Relaxed structures: BiSbSe2Te

Sheets with different numbers of (0001) layers were taken from layered BiSbSe2Te, stacked as in the bulk. Each sheet stands free in vacuum, and its atoms and in-plane lattice relaxed.

BiSbSe2Te (R3m), relaxed in revPBE+D3(BJ) (Quantum ESPRESSO):
{"group": "R3m", "cell": {"a": 4.144, "c": 28.312}, "sites": [["Bi", "3a", 0, 0, 0.594], ["Sb", "3a", 0, 0, 0.4064], ["Se", "3a", 0, 0, 0.2051], ["Se", "3a", 0, 0, 0.792], ["Te", "3a", 0, 0, 0.0025]]}

A sheet of BiSbSe2Te (R3m), 1 layer, relaxed in revPBE+D3(BJ) (Quantum ESPRESSO):
5
Lattice="4.1125 0 0 -2.0563 3.5616 0 0 0 20.1986" pbc="T T F"
Se 0 2.374 6.468
Bi 2.056 1.187 8.06
Te 0 0 10.209
Sb 0 2.374 12.231
Se 2.056 1.187 13.734

A sheet of BiSbSe2Te (R3m), 2 layers, relaxed in revPBE+D3(BJ) (Quantum ESPRESSO):
10
Lattice="4.128 0 0 -2.064 3.575 0 0 0 29.7853" pbc="T T F"
Se 0 2.383 6.533
Bi 2.064 1.192 8.113
Te 0 0 10.261
Sb 0 2.383 12.262
Se 2.064 1.192 13.754
Se 0 0 16.031
Bi 0 2.383 17.615
Te 2.064 1.192 19.745
Sb 0 0 21.766
Se 0 2.383 23.256
